Relaxed structures: C18H24N2O4

Hydrostatic pressure was applied to C18H24N2O4. The atoms and the lattice relaxed at each pressure.

C18H24N2O4 (P-1), relaxed in HSE06+D3 (VASP) (doubtful: two programs disagree under rVV10):
{"group": "P-1", "cell": {"a": 5.079, "b": 6.829, "c": 12.096, "alpha": 97.31, "beta": 92.74, "gamma": 94.24}, "sites": [["C", "2i", 0.1967, 0.2502, 0.5306], ["C", "2i", 0.2496, 0.1185, 0.3281], ["C", "2i", 0.2846, 0.4091, 0.8714], ["C", "2i", 0.292, 0.715, 0.0004], ["C", "2i", 0.3333, 0.2797, 0.4244], ["C", "2i", 0.3821, 0.2282, 0.8368], ["C", "2i", 0.3893, 0.1534, 0.223], ["C", "2i", 0.3939, 0.5326, 0.9685], ["C", "2i", 0.411, 0.8378, 0.1024], ["H", "2i", 0.0179, 0.7521, 0.4824], ["H", "2i", 0.036, 0.1145, 0.31], ["H", "2i", 0.0508, 0.6021, 0.8534], ["H", "2i", 0.1529, 0.039, 0.0779], ["H", "2i", 0.2399, 0.1092, 0.5584], ["H", "2i", 0.2577, 0.3675, 0.5987], ["H", "2i", 0.2885, 0.9726, 0.3507], ["H", "2i", 0.2922, 0.4235, 0.3993], ["H", "2i", 0.2926, 0.1411, 0.7619], ["H", "2i", 0.3493, 0.2983, 0.2003], ["H", "2i", 0.3964, 0.8429, 0.762], ["H", "2i", 0.4518, 0.7141, 0.5595], ["N", "2i", 0.3077, 0.0091, 0.1278], ["O", "2i", 0.0862, 0.4686, 0.8122], ["O", "2i", 0.1034, 0.7792, 0.9454]]}

C18H24N2O4 (P-1), relaxed in rVV10 (our DFT code) (doubtful: two programs disagree under rVV10):
{"group": "P-1", "cell": {"a": 4.984, "b": 6.887, "c": 12.062, "alpha": 97.3, "beta": 92.72, "gamma": 95.53}, "sites": [["C", "2i", 0.1829, 0.2564, 0.5331], ["C", "2i", 0.2493, 0.1204, 0.3304], ["C", "2i", 0.2789, 0.4065, 0.8694], ["C", "2i", 0.291, 0.7147, 0.9998], ["C", "2i", 0.3299, 0.2858, 0.427], ["C", "2i", 0.3758, 0.2262, 0.835], ["C", "2i", 0.3921, 0.5318, 0.9677], ["C", "2i", 0.3972, 0.1558, 0.2249], ["C", "2i", 0.414, 0.8385, 0.1027], ["H", "2i", 0.0301, 0.1115, 0.3102], ["H", "2i", 0.0373, 0.7505, 0.4829], ["H", "2i", 0.0397, 0.5969, 0.8488], ["H", "2i", 0.1529, 0.0401, 0.0776], ["H", "2i", 0.2256, 0.1175, 0.5629], ["H", "2i", 0.2417, 0.3761, 0.6015], ["H", "2i", 0.2834, 0.1384, 0.7591], ["H", "2i", 0.2883, 0.4272, 0.3994], ["H", "2i", 0.2894, 0.9766, 0.355], ["H", "2i", 0.3598, 0.3004, 0.2017], ["H", "2i", 0.3831, 0.84, 0.7588], ["H", "2i", 0.4499, 0.7033, 0.5542], ["N", "2i", 0.3116, 0.0105, 0.1282], ["O", "2i", 0.0747, 0.4629, 0.8078], ["O", "2i", 0.0981, 0.7774, 0.9432]]}

C18H24N2O4 (P-1), relaxed in r2SCAN+D3(BJ) (our DFT code) (doubtful: two programs disagree under rVV10):
{"group": "P-1", "cell": {"a": 5.051, "b": 6.808, "c": 12.034, "alpha": 96.9, "beta": 92.21, "gamma": 94.97}, "sites": [["C", "2i", 0.1959, 0.2501, 0.5308], ["C", "2i", 0.2487, 0.1201, 0.3273], ["C", "2i", 0.2827, 0.4068, 0.8716], ["C", "2i", 0.2921, 0.7152, 0], ["C", "2i", 0.3347, 0.2818, 0.4237], ["C", "2i", 0.3799, 0.2256, 0.8373], ["C", "2i", 0.3908, 0.1571, 0.2212], ["C", "2i", 0.3932, 0.5319, 0.9684], ["C", "2i", 0.4125, 0.8393, 0.1014], ["H", "2i", 0.0196, 0.7509, 0.4818], ["H", "2i", 0.034, 0.1162, 0.3097], ["H", "2i", 0.0491, 0.599, 0.853], ["H", "2i", 0.1537, 0.0397, 0.076], ["H", "2i", 0.2354, 0.1074, 0.5577], ["H", "2i", 0.2598, 0.3661, 0.5994], ["H", "2i", 0.2862, 0.9737, 0.35], ["H", "2i", 0.2896, 0.1375, 0.7627], ["H", "2i", 0.2947, 0.426, 0.3983], ["H", "2i", 0.35, 0.3019, 0.198], ["H", "2i", 0.3938, 0.8379, 0.764], ["H", "2i", 0.4493, 0.7117, 0.561], ["N", "2i", 0.3094, 0.0114, 0.1261], ["O", "2i", 0.0831, 0.4649, 0.812], ["O", "2i", 0.1029, 0.7785, 0.9447]]}

C18H24N2O4 (P-1), at 1 GPa, relaxed in HSE06+D3 (VASP) (doubtful: two programs disagree under rVV10):
{"group": "P-1", "cell": {"a": 4.871, "b": 6.779, "c": 11.9, "alpha": 96.53, "beta": 93.62, "gamma": 95.78}, "sites": [["C", "2i", 0.1869, 0.2539, 0.5335], ["C", "2i", 0.2545, 0.1156, 0.3322], ["C", "2i", 0.2725, 0.412, 0.8676], ["C", "2i", 0.2909, 0.716, 0], ["C", "2i", 0.3323, 0.2848, 0.4271], ["C", "2i", 0.3678, 0.2309, 0.8326], ["C", "2i", 0.3908, 0.5336, 0.9674], ["C", "2i", 0.4048, 0.1517, 0.2273], ["C", "2i", 0.4187, 0.8366, 0.1046], ["H", "2i", 0.0317, 0.1033, 0.31], ["H", "2i", 0.0354, 0.6068, 0.849], ["H", "2i", 0.0376, 0.7573, 0.4829], ["H", "2i", 0.1545, 0.0386, 0.079], ["H", "2i", 0.2356, 0.1153, 0.5649], ["H", "2i", 0.2451, 0.3755, 0.6014], ["H", "2i", 0.2721, 0.145, 0.7559], ["H", "2i", 0.2833, 0.4248, 0.3968], ["H", "2i", 0.2979, 0.9723, 0.3594], ["H", "2i", 0.3694, 0.2983, 0.2035], ["H", "2i", 0.372, 0.8443, 0.7551], ["H", "2i", 0.4433, 0.6986, 0.5532], ["N", "2i", 0.3156, 0.0076, 0.1303], ["O", "2i", 0.0674, 0.4735, 0.8067], ["O", "2i", 0.0963, 0.782, 0.9432]]}

C18H24N2O4 (P-1), at 1 GPa, relaxed in r2SCAN+D3(BJ) (our DFT code) (doubtful: two programs disagree under rVV10):
{"group": "P-1", "cell": {"a": 4.849, "b": 6.766, "c": 11.839, "alpha": 96.23, "beta": 93.04, "gamma": 96.48}, "sites": [["C", "2i", 0.1856, 0.2545, 0.5343], ["C", "2i", 0.2547, 0.1173, 0.3322], ["C", "2i", 0.2714, 0.4098, 0.8677], ["C", "2i", 0.291, 0.716, 0.9996], ["C", "2i", 0.3341, 0.2874, 0.4271], ["C", "2i", 0.367, 0.2288, 0.8328], ["C", "2i", 0.3902, 0.5328, 0.9674], ["C", "2i", 0.4062, 0.1547, 0.2259], ["C", "2i", 0.419, 0.8376, 0.1039], ["H", "2i", 0.0308, 0.1039, 0.3108], ["H", "2i", 0.0343, 0.6036, 0.8488], ["H", "2i", 0.0396, 0.7579, 0.4824], ["H", "2i", 0.1551, 0.0392, 0.0775], ["H", "2i", 0.2326, 0.1152, 0.5656], ["H", "2i", 0.2434, 0.3758, 0.6025], ["H", "2i", 0.272, 0.1425, 0.7559], ["H", "2i", 0.286, 0.4274, 0.3964], ["H", "2i", 0.2975, 0.974, 0.3598], ["H", "2i", 0.3696, 0.8405, 0.7572], ["H", "2i", 0.3703, 0.3011, 0.2017], ["H", "2i", 0.4406, 0.695, 0.5538], ["N", "2i", 0.3162, 0.0093, 0.1291], ["O", "2i", 0.0655, 0.4699, 0.8063], ["O", "2i", 0.0961, 0.7809, 0.9426]]}

C18H24N2O4 (P-1), at 2 GPa, relaxed in HSE06+D3 (VASP):
{"group": "P-1", "cell": {"a": 4.841, "b": 6.673, "c": 11.65, "alpha": 94.66, "beta": 95.7, "gamma": 96.76}, "sites": [["C", "2i", 0.1831, 0.2546, 0.5334], ["C", "2i", 0.2572, 0.4131, 0.8657], ["C", "2i", 0.2665, 0.1131, 0.3347], ["C", "2i", 0.2909, 0.7171, 0.9994], ["C", "2i", 0.3358, 0.288, 0.4282], ["C", "2i", 0.3491, 0.2319, 0.8305], ["C", "2i", 0.3872, 0.5343, 0.9667], ["C", "2i", 0.4229, 0.1507, 0.2305], ["C", "2i", 0.4295, 0.8365, 0.1057], ["H", "2i", 0.0179, 0.6097, 0.846], ["H", "2i", 0.0424, 0.0951, 0.3066], ["H", "2i", 0.0432, 0.7614, 0.4888], ["H", "2i", 0.1599, 0.0386, 0.0795], ["H", "2i", 0.2324, 0.1155, 0.5694], ["H", "2i", 0.2376, 0.3789, 0.6014], ["H", "2i", 0.2452, 0.1462, 0.7528], ["H", "2i", 0.2836, 0.4267, 0.3917], ["H", "2i", 0.3108, 0.97, 0.3677], ["H", "2i", 0.3524, 0.8473, 0.7478], ["H", "2i", 0.3941, 0.3007, 0.2043], ["H", "2i", 0.4383, 0.6882, 0.5463], ["N", "2i", 0.3279, 0.0075, 0.1317], ["O", "2i", 0.0451, 0.4759, 0.8032], ["O", "2i", 0.0898, 0.7843, 0.9412]]}

C18H24N2O4 (P-1), at 2 GPa, relaxed in rVV10 (our DFT code):
{"group": "P-1", "cell": {"a": 4.763, "b": 6.775, "c": 11.665, "alpha": 94.73, "beta": 95.26, "gamma": 97.61}, "sites": [["C", "2i", 0.1876, 0.2537, 0.5367], ["C", "2i", 0.2536, 0.4112, 0.8646], ["C", "2i", 0.2724, 0.1125, 0.3368], ["C", "2i", 0.2899, 0.7162, 0.9988], ["C", "2i", 0.3423, 0.2888, 0.4298], ["C", "2i", 0.3447, 0.2308, 0.8303], ["C", "2i", 0.3857, 0.5334, 0.9662], ["C", "2i", 0.4298, 0.1506, 0.2306], ["C", "2i", 0.4305, 0.8359, 0.1051], ["H", "2i", 0.0091, 0.6051, 0.8423], ["H", "2i", 0.0423, 0.0903, 0.3101], ["H", "2i", 0.0447, 0.766, 0.4846], ["H", "2i", 0.1581, 0.0379, 0.0791], ["H", "2i", 0.2383, 0.1446, 0.7524], ["H", "2i", 0.2402, 0.1167, 0.5726], ["H", "2i", 0.2431, 0.3777, 0.6048], ["H", "2i", 0.285, 0.4243, 0.3926], ["H", "2i", 0.3214, 0.9726, 0.3709], ["H", "2i", 0.34, 0.846, 0.7489], ["H", "2i", 0.3991, 0.2987, 0.2043], ["H", "2i", 0.426, 0.6829, 0.5459], ["N", "2i", 0.3294, 0.0067, 0.1313], ["O", "2i", 0.0368, 0.4712, 0.8], ["O", "2i", 0.0852, 0.7819, 0.9395]]}

C18H24N2O4 (P-1), at 2 GPa, relaxed in r2SCAN+D3(BJ) (our DFT code):
{"group": "P-1", "cell": {"a": 4.798, "b": 6.683, "c": 11.613, "alpha": 94.65, "beta": 94.88, "gamma": 97.4}, "sites": [["C", "2i", 0.1855, 0.2531, 0.5352], ["C", "2i", 0.2567, 0.4107, 0.8658], ["C", "2i", 0.2668, 0.114, 0.3347], ["C", "2i", 0.2906, 0.7168, 0.999], ["C", "2i", 0.3394, 0.2891, 0.4285], ["C", "2i", 0.3488, 0.2293, 0.831], ["C", "2i", 0.3866, 0.5332, 0.9667], ["C", "2i", 0.4231, 0.1534, 0.2288], ["C", "2i", 0.4292, 0.8374, 0.1047], ["H", "2i", 0.0178, 0.6062, 0.8457], ["H", "2i", 0.0405, 0.0953, 0.3085], ["H", "2i", 0.0426, 0.7641, 0.486], ["H", "2i", 0.1593, 0.0389, 0.0781], ["H", "2i", 0.2344, 0.1135, 0.5699], ["H", "2i", 0.2408, 0.3762, 0.6038], ["H", "2i", 0.2454, 0.143, 0.7534], ["H", "2i", 0.2866, 0.4275, 0.3926], ["H", "2i", 0.3118, 0.9713, 0.3672], ["H", "2i", 0.3501, 0.8425, 0.7509], ["H", "2i", 0.3913, 0.3024, 0.2027], ["H", "2i", 0.4326, 0.686, 0.5478], ["N", "2i", 0.3274, 0.0089, 0.1303], ["O", "2i", 0.0441, 0.472, 0.803], ["O", "2i", 0.0897, 0.7828, 0.9405]]}
